Relaxed structures: IrRh

Films of IrRh with (110) faces were cut to different thicknesses. Each has the bulk's composition, and bare surfaces. Indices refer to the conventional cell of the ordered crystal (Pmmm). On the cubic axes of the simpler crystal in which Rh and Ir aren't told apart, (110) is of the type {111}. The in-plane lattice was held at the bulk's, and all atoms relaxed.

IrRh (Pmmm), relaxed in PBE (VASP):
{"group": "Pmmm", "cell": {"a": 2.722, "b": 3.854, "c": 8.161}, "sites": [["Ir", "1c", 0, 0, 0.5], ["Ir", "2t", 0.5, 0.5, 0.3325], ["Rh", "1f", 0.5, 0.5, 0], ["Rh", "2q", 0, 0, 0.1666]]}

The (110) surface of IrRh (Pmmm), 4.4 Å film, relaxed in PBE (VASP):
12
Lattice="8.1611 0 0 0 4.7182 0 0 0 15.2235" pbc="T T F"
Rh 6.801 0.799 6.548
Rh 0.017 3.15 6.515
Ir 2.72 3.141 6.536
Rh 5.423 3.15 6.515
Ir 1.365 0.787 6.559
Ir 4.076 0.787 6.559
Rh 0.017 1.574 8.709
Ir 2.72 1.583 8.688
Rh 5.423 1.574 8.709
Ir 1.365 3.937 8.665
Ir 4.076 3.937 8.665
Rh 6.801 3.925 8.676

The (110) surface of IrRh (Pmmm), 6.7 Å film, relaxed in PBE (VASP):
18
Lattice="8.1611 0 0 0 4.7182 0 0 0 17.4471" pbc="T T F"
Rh 6.801 0.79 6.546
Rh 0.025 3.152 6.545
Rh 5.416 3.152 6.545
Ir 1.373 0.788 6.57
Ir 4.068 0.788 6.57
Ir 2.72 3.151 6.573
Ir 2.72 1.577 8.724
Rh 5.459 1.577 8.724
Rh 8.143 1.577 8.724
Ir 1.333 3.936 8.724
Ir 4.107 3.936 8.724
Rh 6.801 3.936 8.724
Rh 0.025 0.001 10.902
Ir 2.72 0.002 10.874
Rh 5.416 0.001 10.902
Ir 1.373 2.365 10.877
Ir 4.068 2.365 10.877
Rh 6.801 2.363 10.901

The (110) surface of IrRh (Pmmm), 8.9 Å film, relaxed in PBE (VASP):
24
Lattice="8.1611 0 0 0 4.7182 0 0 0 19.6706" pbc="T T F"
Rh 6.801 0.788 6.537
Rh 0.02 3.146 6.539
Rh 5.421 3.146 6.539
Ir 1.369 0.788 6.56
Ir 4.072 0.788 6.56
Ir 2.72 3.151 6.563
Ir 2.72 1.584 8.747
Rh 5.448 1.573 8.738
Rh 8.154 1.573 8.738
Ir 1.348 3.938 8.738
Ir 4.093 3.938 8.738
Rh 6.801 3.931 8.734
Rh 5.448 0.009 10.933
Rh 8.154 0.009 10.933
Ir 1.348 2.363 10.932
Ir 4.093 2.363 10.932
Rh 6.801 2.37 10.937
Ir 2.72 4.717 10.924
Ir 1.369 0.794 13.111
Ir 4.072 0.794 13.111
Rh 6.801 0.794 13.134
Ir 2.72 3.15 13.107
Rh 0.02 3.154 13.131
Rh 5.421 3.154 13.131
